Relaxed structures: Ti4AlN3

Biaxial strain was applied to Ti4AlN3 in the (0001) plane. Positive strain is tensile. The atoms and the rest of the lattice relaxed, so that the only stress is the imposed one.

Ti4AlN3 (P63/mmc), -2.4% biaxial strain in the (0001) plane, relaxed in PBEsol (VASP):
{"group": "P6_3/mmc", "cell": {"a": 2.894, "c": 23.575}, "sites": [["Al", "2c", "1/3", "2/3", 0.25], ["N", "2a", 0, 0, 0], ["N", "4f", "1/3", "2/3", 0.6056], ["Ti", "4e", 0, 0, 0.1544], ["Ti", "4f", "1/3", "2/3", 0.0538]]}

Ti4AlN3 (P63/mmc), -1.2% biaxial strain in the (0001) plane, relaxed in PBEsol (VASP):
{"group": "P6_3/mmc", "cell": {"a": 2.93, "c": 23.423}, "sites": [["Al", "2c", "1/3", "2/3", 0.25], ["N", "2a", 0, 0, 0], ["N", "4f", "1/3", "2/3", 0.6055], ["Ti", "4e", 0, 0, 0.1542], ["Ti", "4f", "1/3", "2/3", 0.0538]]}

Ti4AlN3 (P63/mmc), +1.2% biaxial strain in the (0001) plane, relaxed in PBEsol (VASP):
{"group": "P6_3/mmc", "cell": {"a": 3.001, "c": 23.103}, "sites": [["Al", "2c", "1/3", "2/3", 0.25], ["N", "2a", 0, 0, 0], ["N", "4f", "1/3", "2/3", 0.6055], ["Ti", "4e", 0, 0, 0.1537], ["Ti", "4f", "1/3", "2/3", 0.0536]]}

Ti4AlN3 (P63/mmc), +2.4% biaxial strain in the (0001) plane, relaxed in PBEsol (VASP):
{"group": "P6_3/mmc", "cell": {"a": 3.036, "c": 22.938}, "sites": [["Al", "2c", "1/3", "2/3", 0.25], ["N", "2a", 0, 0, 0], ["N", "4f", "1/3", "2/3", 0.6054], ["Ti", "4e", 0, 0, 0.1535], ["Ti", "4f", "1/3", "2/3", 0.0535]]}

Ti4AlN3 (P63/mmc), +2.4% biaxial strain in the (0001) plane, other dimensions held, relaxed in PBEsol (VASP):
{"group": "P6_3/mmc", "cell": {"a": 3.036, "c": 23.254}, "sites": [["Al", "2c", "1/3", "2/3", 0.25], ["N", "2a", 0, 0, 0], ["N", "4f", "1/3", "2/3", 0.605], ["Ti", "4e", 0, 0, 0.1528], ["Ti", "4f", "1/3", "2/3", 0.0533]]}
